Relaxed structures: Sc7Si2Te2

In Sc7Si2Te2, one Si atom in 6 was replaced by Al, Ga or In. All runs used one cell of 33 atoms, in which the atoms and the lattice relaxed.

Sc7Si2Te2 (Imm2), relaxed in r2SCAN:
{"group": "Imm2", "cell": {"a": 3.995, "b": 13.825, "c": 8.82}, "sites": [["Sc", "2a", 0, 0, 0.9994], ["Sc", "4d", 0, 0.1315, 0.4027], ["Sc", "4d", 0, 0.315, 0.6162], ["Sc", "4d", 0, 0.3485, 0.2452], ["Si", "4d", 0, 0.2332, 0.9245], ["Te", "2a", 0, 0, 0.6598], ["Te", "2b", 0, 0.5, 0.7595]]}

Sc7Si2Te2 (Imm2), relaxed in PBEsol:
{"group": "Imm2", "cell": {"a": 3.963, "b": 13.654, "c": 8.692}, "sites": [["Sc", "2b", 0, 0.5, 0.0007], ["Sc", "4d", 0, 0.1506, 0.2431], ["Sc", "4d", 0, 0.1852, 0.6172], ["Sc", "4d", 0, 0.3681, 0.4025], ["Si", "4d", 0, 0.2685, 0.9241], ["Te", "2a", 0, 0, 0.7611], ["Te", "2b", 0, 0.5, 0.6604]]}

Sc7Si2Te2 (Imm2), relaxed in HSE06:
{"group": "Imm2", "cell": {"a": 3.974, "b": 13.805, "c": 8.828}, "sites": [["Sc", "2a", 0, 0, 0.0013], ["Sc", "4d", 0, 0.1312, 0.5972], ["Sc", "4d", 0, 0.3158, 0.3852], ["Sc", "4d", 0, 0.3483, 0.753], ["Si", "4d", 0, 0.2338, 0.0762], ["Te", "2a", 0, 0, 0.3411], ["Te", "2b", 0, 0.5, 0.2384]]}

Al substituting for Si in Sc7Si2Te2 (Imm2), 1 in 6, relaxed in r2SCAN:
33
Lattice="0 -0.007 -8.8466 -6.0398 6.9013 4.4289 6.0398 6.9013 4.4289" pbc="T T T"
Te 0.004 0.013 -5.832
Sc -0.118 4.328 -5.47
Al 2.013 3.773 -3.829
Si -2.046 3.667 -3.717
Sc -0.028 1.808 -3.549
Sc -4.027 4.811 -2.156
Sc -4.027 8.975 -2.182
Sc 0.028 8.959 -2.186
Sc 3.999 8.959 -2.186
Sc -0.056 4.826 -2.147
Sc 4.083 4.826 -2.147
Te -2.018 6.915 -1.403
Te 2.013 6.858 -1.401
Sc -2.018 2.542 -1.017
Sc 2.013 2.564 -1.019
Sc -1.895 11.229 -1.041
Sc 2.013 11.233 -1.02
Si -0.009 3.212 0.664
Si 0.032 10.569 0.712
Sc -2.033 5.077 0.861
Sc 2.013 5.075 0.908
Sc -1.985 8.71 0.88
Sc 2.013 8.69 0.88
Te -4.027 6.913 2.123
Te -0.007 6.892 2.135
Te 4.034 6.892 2.135
Sc 0.004 9.443 3.412
Sc -5.993 6.933 4.432
Sc -2.06 6.933 4.432
Sc 2.013 6.907 4.424
Si -2.004 10.113 5.093
Si 2.013 10.107 5.092
Sc 0.02 11.978 5.289

Al substituting for Si in Sc7Si2Te2 (Imm2), 1 in 6, relaxed in PBEsol:
33
Lattice="0 -0.0062 -8.7126 -5.9933 6.8203 4.3612 5.9933 6.8203 4.3612" pbc="T T T"
Te 0.007 0.015 -5.752
Sc -0.108 4.274 -5.395
Al 1.998 3.746 -3.755
Si -2.03 3.649 -3.661
Sc -0.035 1.793 -3.495
Sc -3.996 4.767 -2.102
Sc -0.06 4.777 -2.087
Sc 4.056 4.777 -2.087
Sc 0.026 8.846 -2.129
Sc 3.969 8.846 -2.129
Sc -3.996 8.858 -2.145
Te -2.005 6.835 -1.391
Te 1.998 6.777 -1.387
Sc -2.008 2.515 -1.01
Sc 1.998 2.531 -1.01
Sc -1.889 11.094 -1.034
Sc 1.998 11.106 -1.014
Si -0.012 3.153 0.654
Si 0.033 10.469 0.7
Sc -2.014 5.016 0.846
Sc 1.998 5.006 0.895
Sc -1.963 8.613 0.866
Sc 1.998 8.594 0.865
Te -3.996 6.832 2.071
Te -0.007 6.811 2.089
Te 4.002 6.811 2.089
Sc 0.01 9.335 3.351
Sc 1.998 6.843 4.346
Sc -5.959 6.844 4.351
Sc -2.032 6.844 4.351
Si -1.986 9.973 5.015
Si 1.998 9.969 5.024
Sc 0.016 11.836 5.207

Al substituting for Si in Sc7Si2Te2 (Imm2), 1 in 6, relaxed in HSE06:
33
Lattice="0 -0.0036 -8.8634 -6.0175 6.8808 4.4347 6.0175 6.8808 4.4347" pbc="T T T"
Te 0.011 0.027 -5.829
Sc -0.129 4.34 -5.464
Al 2.006 3.791 -3.834
Si -2.039 3.635 -3.721
Sc -0.016 1.811 -3.549
Sc -4.012 4.791 -2.191
Sc -0.086 4.813 -2.173
Sc 4.097 4.813 -2.173
Sc 0.033 8.934 -2.199
Sc 3.979 8.934 -2.2
Sc -4.012 8.961 -2.225
Te 2.006 6.812 -1.408
Te -2.017 6.908 -1.394
Sc -2.002 2.521 -1.006
Sc 2.006 2.559 -1.004
Sc -1.876 11.22 -1.029
Sc 2.006 11.199 -1.016
Si -0.012 3.211 0.676
Si 0.033 10.515 0.713
Sc -2.037 5.06 0.854
Sc 2.006 5.073 0.923
Sc 2.006 8.644 0.868
Sc -1.99 8.692 0.886
Te -4.012 6.895 2.104
Te -0.017 6.873 2.11
Te 4.029 6.873 2.11
Sc -0.003 9.402 3.429
Sc 2.006 6.881 4.425
Sc -5.893 6.921 4.45
Sc -2.13 6.921 4.45
Si -1.994 10.092 5.111
Si 2.006 10.066 5.105
Sc 0.031 11.941 5.288

Ga substituting for Si in Sc7Si2Te2 (Imm2), 1 in 6, relaxed in r2SCAN:
33
Lattice="0 -0.0061 -8.8469 -6.0158 6.897 4.4283 6.0158 6.897 4.4283" pbc="T T T"
Te -0.002 0.003 -5.832
Sc -0.022 4.322 -5.452
Ga 2.005 3.711 -3.758
Si -2.015 3.678 -3.745
Sc -0.019 1.807 -3.55
Sc -4.011 4.818 -2.177
Sc -0.019 4.819 -2.161
Sc 4.03 4.819 -2.161
Sc -4.011 8.952 -2.204
Sc 0.012 8.971 -2.177
Sc 3.998 8.971 -2.177
Te -2.003 6.9 -1.403
Te 2.005 6.881 -1.399
Sc -2.017 2.55 -1.023
Sc 2.005 2.548 -1.016
Sc -1.983 11.219 -1.024
Sc 2.005 11.231 -1.022
Si -0.006 3.209 0.662
Si 0.009 10.575 0.684
Sc -2.008 5.079 0.866
Sc 2.005 5.078 0.879
Sc -1.987 8.704 0.878
Sc 2.005 8.702 0.876
Te -4.011 6.898 2.125
Te 0 6.889 2.138
Te 4.01 6.889 2.138
Sc 0.012 9.447 3.406
Sc -5.999 6.913 4.43
Sc -2.022 6.913 4.43
Sc 2.005 6.918 4.432
Si -1.999 10.106 5.09
Si 2.005 10.111 5.103
Sc 0.003 11.976 5.294

Ga substituting for Si in Sc7Si2Te2 (Imm2), 1 in 6, relaxed in PBEsol:
33
Lattice="0 -0.0052 -8.7131 -5.9678 6.8168 4.3607 5.9678 6.8168 4.3607" pbc="T T T"
Te -0.001 0.004 -5.751
Sc -0.015 4.269 -5.378
Si -1.998 3.66 -3.687
Ga 1.989 3.683 -3.691
Sc -0.022 1.79 -3.497
Sc -3.979 8.835 -2.159
Sc -3.979 4.776 -2.125
Sc -0.021 4.773 -2.103
Sc 4 4.773 -2.103
Sc 0.01 8.858 -2.123
Sc 3.969 8.858 -2.123
Te -1.988 6.821 -1.39
Te 1.989 6.804 -1.385
Sc -2.004 2.523 -1.017
Sc 1.989 2.52 -1.011
Sc -1.974 11.086 -1.018
Sc 1.989 11.102 -1.015
Sc 0.01 0.01 -0.011
Si -0.007 3.15 0.653
Si 0.008 10.477 0.674
Sc -1.991 5.017 0.853
Sc 1.989 5.012 0.865
Sc -1.967 8.607 0.864
Sc 1.989 8.608 0.863
Te -3.979 6.818 2.076
Te 0.001 6.809 2.092
Te 3.977 6.809 2.092
Sc 0.014 9.339 3.344
Sc -1.999 6.827 4.35
Sc 1.989 6.848 4.354
Si -1.982 9.967 5.014
Si 1.989 9.972 5.032
Sc 0.002 11.834 5.214

Ga substituting for Si in Sc7Si2Te2 (Imm2), 1 in 6, relaxed in HSE06:
33
Lattice="0 -0.0045 -8.8625 -5.9933 6.8769 4.4349 5.9933 6.8769 4.4349" pbc="T T T"
Te 0.004 0.015 -5.83
Sc -0.044 4.324 -5.45
Ga 1.998 3.724 -3.766
Si -2.011 3.652 -3.742
Sc -0.016 1.804 -3.55
Sc -3.996 4.799 -2.204
Sc -0.041 4.806 -2.182
Sc 4.037 4.806 -2.182
Sc -3.996 8.939 -2.237
Sc 0.019 8.944 -2.198
Sc 3.977 8.944 -2.198
Te 1.998 6.844 -1.398
Te -2.001 6.891 -1.395
Sc -2.008 2.529 -1.01
Sc 1.998 2.538 -1.005
Sc -1.954 11.201 -1.015
Sc 1.998 11.202 -1.016
Si -0.008 3.205 0.669
Si 0.014 10.529 0.693
Sc -2.01 5.065 0.862
Sc 1.998 5.071 0.893
Sc -1.982 8.681 0.885
Sc 1.998 8.661 0.873
Te -3.996 6.882 2.106
Te -0.005 6.868 2.119
Te 4 6.868 2.119
Sc 0.01 9.406 3.425
Sc -5.932 6.902 4.444
Sc -2.059 6.902 4.444
Sc 1.998 6.886 4.437
Si -1.99 10.082 5.104
Si 1.998 10.08 5.118
Sc 0.012 11.942 5.297

In substituting for Si in Sc7Si2Te2 (Imm2), 1 in 6, relaxed in r2SCAN:
33
Lattice="0 -0.0088 -8.8513 -6.0595 6.9287 4.4327 6.0595 6.9287 4.4327" pbc="T T T"
Te 0.014 0.024 -5.842
Sc -0.199 4.338 -5.493
In 2.02 3.803 -3.86
Si -2.069 3.658 -3.696
Sc -0.081 1.792 -3.551
Sc -4.04 8.998 -2.225
Sc 0.035 8.987 -2.193
Sc 4.004 8.987 -2.193
Sc -4.04 4.827 -2.146
Sc -0.103 4.842 -2.095
Sc 4.143 4.842 -2.095
Te 2.02 6.872 -1.398
Te -2.034 6.953 -1.41
Sc -1.821 11.267 -1.06
Sc -2.031 2.544 -1.015
Sc 2.02 2.571 -1.012
Sc 2.02 11.283 -1.017
Si -0.014 3.244 0.655
Si 0.049 10.587 0.737
Sc -2.058 5.093 0.85
Sc 2.02 5.096 0.91
Sc -1.939 8.72 0.882
Sc 2.02 8.704 0.892
Te -4.04 6.947 2.109
Te -0.004 6.907 2.152
Te 4.044 6.907 2.152
Sc 0.011 9.473 3.418
Sc -5.984 6.99 4.43
Sc -2.096 6.99 4.43
Sc 2.02 6.997 4.434
Si 2.02 10.139 5.1
Si -2.006 10.173 5.087
Sc 0.038 12.022 5.283

In substituting for Si in Sc7Si2Te2 (Imm2), 1 in 6, relaxed in PBEsol:
33
Lattice="0 -0.0085 -8.7251 -6.0129 6.8389 4.3693 6.0129 6.8389 4.3693" pbc="T T T"
Te 0.017 0.027 -5.766
Sc -0.185 4.274 -5.425
In 2.004 3.764 -3.791
Si -2.053 3.644 -3.644
Sc -0.087 1.775 -3.498
Sc -4.009 8.873 -2.186
Sc -4.009 4.782 -2.093
Sc 0.037 8.858 -2.143
Sc 3.972 8.858 -2.143
Sc -0.102 4.793 -2.049
Sc 4.11 4.793 -2.049
Te 2.004 6.779 -1.381
Te -2.022 6.866 -1.397
Sc -1.819 11.113 -1.055
Sc -2.023 2.516 -1.008
Sc 2.004 2.538 -1.004
Sc 2.004 11.138 -1.012
Si -0.017 3.177 0.644
Si 0.049 10.483 0.725
Sc -2.038 5.03 0.84
Sc 2.004 5.017 0.905
Sc -1.918 8.614 0.872
Sc 2.004 8.599 0.878
Te -0.002 6.819 2.11
Te 4.01 6.819 2.11
Te -4.009 6.858 2.066
Sc 0.018 9.355 3.361
Sc -5.961 6.882 4.354
Sc -2.056 6.882 4.354
Sc 2.004 6.91 4.361
Si -1.988 10.016 5.013
Si 2.004 9.993 5.036
Sc 0.034 11.869 5.209

In substituting for Si in Sc7Si2Te2 (Imm2), 1 in 6, relaxed in HSE06:
33
Lattice="0 -0.008 -8.8283 -6.0267 6.9573 4.4205 6.0267 6.9573 4.4205" pbc="T T T"
Sc -0.232 4.391 -5.466
In 2.009 3.875 -3.852
Si -2.059 3.612 -3.678
Sc -0.056 1.806 -3.562
Sc -4.018 4.814 -2.163
Sc 0.014 9.037 -2.158
Sc 4.004 9.037 -2.158
Sc -4.018 9.081 -2.222
Sc -0.14 4.852 -2.065
Sc 4.158 4.852 -2.065
Te 2.009 6.895 -1.411
Te -5.986 6.983 -1.41
Te -2.05 6.983 -1.41
Sc -2 2.521 -0.999
Sc 2.009 2.591 -1.008
Sc -1.777 11.349 -1.045
Sc 2.009 11.34 -1.004
Si -0.013 3.299 0.666
Si 0.05 10.57 0.742
Sc -2.073 5.097 0.823
Sc 2.009 5.147 0.902
Sc 2.009 8.702 0.888
Sc -1.953 8.763 0.858
Te -0.023 6.932 2.109
Te 4.041 6.932 2.109
Te -4.018 6.98 2.059
Sc -0.009 9.478 3.422
Sc -5.807 7.033 4.435
Sc -2.229 7.033 4.435
Sc 2.009 7.029 4.412
Si 2.009 10.141 5.103
Si -1.995 10.257 5.086
Sc 0.064 12.054 5.243
